Relaxed structures: Mn3TeO6

In Mn3TeO6, every Mn atom was replaced by Mg, Fe or Co. Each began in the structure of Mn3TeO6, and the atoms and the lattice relaxed within its symmetry.

Mn3TeO6 (R-3), spin-polarized, not the ground state, relaxed in PBEsol (VASP):
{"group": "R-3", "cell": {"a": 8.825, "c": 10.693}, "sites": [["Mn", "18f", 0.0377, 0.2632, 0.2144], ["O", "18f", 0.0269, 0.1856, 0.8858], ["O", "18f", 0.0329, 0.2018, 0.4022], ["Te", "3a", 0, 0, 0], ["Te", "3b", 0, 0, 0.5]]}

Fe3TeO6 (R-3), held on the lattice of Mn3TeO6, spin-polarized, relaxed in PBEsol (VASP) (doubtful: the cells may be in different spin or electronic states, so their differences needn't come from the stated change):
{"group": "R-3", "cell": {"a": 8.825, "c": 10.692}, "sites": [["Fe", "18f", 0.0341, 0.2574, 0.2199], ["O", "18f", 0.0153, 0.1924, 0.8696], ["O", "18f", 0.0407, 0.2044, 0.3982], ["Te", "3a", 0, 0, 0], ["Te", "3b", 0, 0, 0.5]]}
